Relaxed structures: W3MoSe8

Biaxial strain was applied to W3MoSe8 in the (010) plane. Positive strain is tensile. Indices refer to the conventional cell of the ordered crystal (Imm2). On the hexagonal axes of the simpler crystal in which Mo and W aren't told apart, (010) is of the type {0001}. The atoms and the rest of the lattice relaxed, so that the only stress is the imposed one.

W3MoSe8 (Imm2), -3% biaxial strain in the (010) plane, relaxed in PBE+D3(BJ) (VASP):
{"group": "Imm2", "cell": {"a": 3.182, "b": 25.853, "c": 5.512}, "sites": [["Mo", "2b", 0, 0.5, 0.3325], ["Se", "4d", 0, 0.0665, 0.6673], ["Se", "4d", 0, 0.1833, 0.3334], ["Se", "4d", 0, 0.3167, 0.3333], ["Se", "4d", 0, 0.4336, 0.6659], ["W", "2a", 0, 0, 0.3341], ["W", "4d", 0, 0.25, 0.6667]]}

W3MoSe8 (Imm2), -4.5% biaxial strain in the (010) plane, relaxed in PBE+D3(BJ) (VASP):
{"group": "Imm2", "cell": {"a": 3.133, "b": 26.017, "c": 5.427}, "sites": [["Mo", "2b", 0, 0.5, 0.3327], ["Se", "4d", 0, 0.0668, 0.6675], ["Se", "4d", 0, 0.1829, 0.3334], ["Se", "4d", 0, 0.3171, 0.3333], ["Se", "4d", 0, 0.4332, 0.6658], ["W", "2a", 0, 0, 0.3341], ["W", "4d", 0, 0.25, 0.6666]]}

W3MoSe8 (Imm2), -4.5% biaxial strain in the (010) plane, other dimensions held, relaxed in PBE+D3(BJ) (VASP):
{"group": "Imm2", "cell": {"a": 3.133, "b": 25.54, "c": 5.427}, "sites": [["Mo", "2b", 0, 0.5, 0.3327], ["Se", "4d", 0, 0.0679, 0.6675], ["Se", "4d", 0, 0.1818, 0.3334], ["Se", "4d", 0, 0.3181, 0.3333], ["Se", "4d", 0, 0.4322, 0.6658], ["W", "2a", 0, 0, 0.3341], ["W", "4d", 0, 0.25, 0.6667]]}
